Relaxed structures: NbAgIn2

One point defect at a time was put into NbAgIn2: Ag vacancy; In vacancy; Nb interstitial. The perfect cell has 32 atoms. Its lattice was held, and the atoms relaxed.

NbAgIn2 (P4/mmm), relaxed in r2SCAN+D3(BJ):
{"group": "P4/mmm", "cell": {"a": 4.348, "c": 4.019}, "sites": [["Ag", "1c", 0.5, 0.5, 0], ["In", "2e", 0, 0.5, 0.5], ["Nb", "1a", 0, 0, 0]]}

A neutral Ag vacancy in NbAgIn2 (P4/mmm), 32-atom cell, relaxed in r2SCAN:
{"group": "I4/mmm", "cell": {"a": 8.75, "c": 16.174}, "sites": [["Ag", "2a", 0, 0, 0], ["Ag", "4c", 0, 0.5, 0], ["Ag", "4d", 0, 0.5, 0.25], ["Ag", "4e", 0, 0, 0.2509], ["In", "16n", 0, 0.2451, 0.3788], ["In", "16n", 0, 0.2512, 0.126], ["Nb", "8f", 0.25, 0.25, 0.25], ["Nb", "8h", 0.2463, 0.2463, 0]]}

A neutral Ag vacancy in NbAgIn2 (P4/mmm), 32-atom cell, relaxed in PBEsol:
{"group": "I4/mmm", "cell": {"a": 8.672, "c": 16.052}, "sites": [["Ag", "2b", 0, 0, 0.5], ["Ag", "4c", 0, 0.5, 0], ["Ag", "4d", 0, 0.5, 0.25], ["Ag", "4e", 0, 0, 0.2491], ["In", "16n", 0, 0.2451, 0.1211], ["In", "16n", 0, 0.2513, 0.374], ["Nb", "8f", 0.25, 0.25, 0.25], ["Nb", "8h", 0.2459, 0.2459, 0.5]]}

A neutral Ag vacancy in NbAgIn2 (P4/mmm), 32-atom cell, relaxed in r2SCAN+D3(BJ):
{"group": "I4/mmm", "cell": {"a": 8.697, "c": 16.078}, "sites": [["Ag", "2a", 0, 0, 0], ["Ag", "4c", 0, 0.5, 0], ["Ag", "4d", 0, 0.5, 0.25], ["Ag", "4e", 0, 0, 0.2507], ["In", "16n", 0, 0.2448, 0.3788], ["In", "16n", 0, 0.2513, 0.1259], ["Nb", "8f", 0.25, 0.25, 0.25], ["Nb", "8h", 0.2467, 0.2467, 0]]}

A neutral In vacancy in NbAgIn2 (P4/mmm), 32-atom cell, relaxed in r2SCAN:
{"group": "Immm", "cell": {"a": 8.75, "b": 8.75, "c": 16.174}, "sites": [["Ag", "8m", 0.2376, 0.5, 0.1224], ["Ag", "8m", 0.2466, 0.5, 0.3763], ["In", "2a", 0, 0, 0], ["In", "2b", 0, 0.5, 0.5], ["In", "2c", 0, 0, 0.5], ["In", "4i", 0, 0, 0.2536], ["In", "4j", 0, 0.5, 0.2472], ["In", "8k", 0.25, 0.25, 0.25], ["In", "8n", 0.2375, 0.2626, 0], ["Nb", "8l", 0, 0.2406, 0.1274], ["Nb", "8l", 0, 0.2496, 0.376]]}

A neutral In vacancy in NbAgIn2 (P4/mmm), 32-atom cell, relaxed in PBEsol:
{"group": "Immm", "cell": {"a": 8.672, "b": 8.672, "c": 16.052}, "sites": [["Ag", "8m", 0.238, 0, 0.3772], ["Ag", "8m", 0.2472, 0, 0.1233], ["In", "2a", 0, 0, 0], ["In", "2b", 0, 0.5, 0.5], ["In", "2d", 0, 0.5, 0], ["In", "4i", 0, 0, 0.252], ["In", "4j", 0, 0.5, 0.2467], ["In", "8k", 0.25, 0.25, 0.25], ["In", "8n", 0.2374, 0.2368, 0.5], ["Nb", "8l", 0, 0.2505, 0.1239], ["Nb", "8l", 0, 0.2583, 0.3725]]}

A neutral In vacancy in NbAgIn2 (P4/mmm), 32-atom cell, relaxed in r2SCAN+D3(BJ):
{"group": "Immm", "cell": {"a": 8.697, "b": 8.697, "c": 16.078}, "sites": [["Ag", "8m", 0.2375, 0, 0.3776], ["Ag", "8m", 0.2469, 0, 0.1236], ["In", "2a", 0, 0, 0], ["In", "2b", 0, 0.5, 0.5], ["In", "2d", 0, 0.5, 0], ["In", "4i", 0, 0, 0.2525], ["In", "4j", 0, 0.5, 0.2465], ["In", "8k", 0.25, 0.25, 0.25], ["In", "8n", 0.2376, 0.2374, 0.5], ["Nb", "8l", 0, 0.2505, 0.1239], ["Nb", "8l", 0, 0.2587, 0.3727]]}

A neutral Nb interstitial in NbAgIn2 (P4/mmm), 32-atom cell, relaxed in r2SCAN:
{"group": "I4mm", "cell": {"a": 8.75, "c": 16.174}, "sites": [["Ag", "2a", 0, 0, 0.2639], ["Ag", "2a", 0, 0, 0.4925], ["Ag", "2a", 0, 0, 0.6528], ["Ag", "2a", 0, 0, 0.8053], ["Ag", "4b", 0, 0.5, 0.0052], ["Ag", "4b", 0, 0.5, 0.264], ["In", "8d", 0, 0.2386, 0.1382], ["In", "8d", 0, 0.2503, 0.3825], ["In", "8d", 0, 0.2625, 0.8878], ["In", "8d", 0, 0.2894, 0.6321], ["Nb", "2a", 0, 0, 0.0067], ["Nb", "8c", 0.2439, 0.2439, 0.0106], ["Nb", "8c", 0.2451, 0.2451, 0.759]]}

A neutral Nb interstitial in NbAgIn2 (P4/mmm), 32-atom cell, relaxed in PBEsol:
{"group": "I4mm", "cell": {"a": 8.672, "c": 16.052}, "sites": [["Ag", "2a", 0, 0, 0.2633], ["Ag", "2a", 0, 0, 0.4937], ["Ag", "2a", 0, 0, 0.6548], ["Ag", "2a", 0, 0, 0.8075], ["Ag", "4b", 0, 0.5, 0.0049], ["Ag", "4b", 0, 0.5, 0.2637], ["In", "8d", 0, 0.2386, 0.1383], ["In", "8d", 0, 0.2495, 0.3821], ["In", "8d", 0, 0.264, 0.8882], ["In", "8d", 0, 0.2896, 0.6313], ["Nb", "2a", 0, 0, 0.0064], ["Nb", "8c", 0.2434, 0.2434, 0.7587], ["Nb", "8c", 0.2444, 0.2444, 0.0107]]}

A neutral Nb interstitial in NbAgIn2 (P4/mmm), 32-atom cell, relaxed in r2SCAN+D3(BJ):
{"group": "I4mm", "cell": {"a": 8.697, "c": 16.078}, "sites": [["Ag", "2a", 0, 0, 0.2638], ["Ag", "2a", 0, 0, 0.492], ["Ag", "2a", 0, 0, 0.6522], ["Ag", "2a", 0, 0, 0.8049], ["Ag", "4b", 0, 0.5, 0.0051], ["Ag", "4b", 0, 0.5, 0.2642], ["In", "8d", 0, 0.2386, 0.1382], ["In", "8d", 0, 0.2504, 0.3823], ["In", "8d", 0, 0.2623, 0.888], ["In", "8d", 0, 0.2897, 0.6323], ["Nb", "2a", 0, 0, 0.0068], ["Nb", "8c", 0.2448, 0.2448, 0.759], ["Nb", "8c", 0.2449, 0.2449, 0.0107]]}
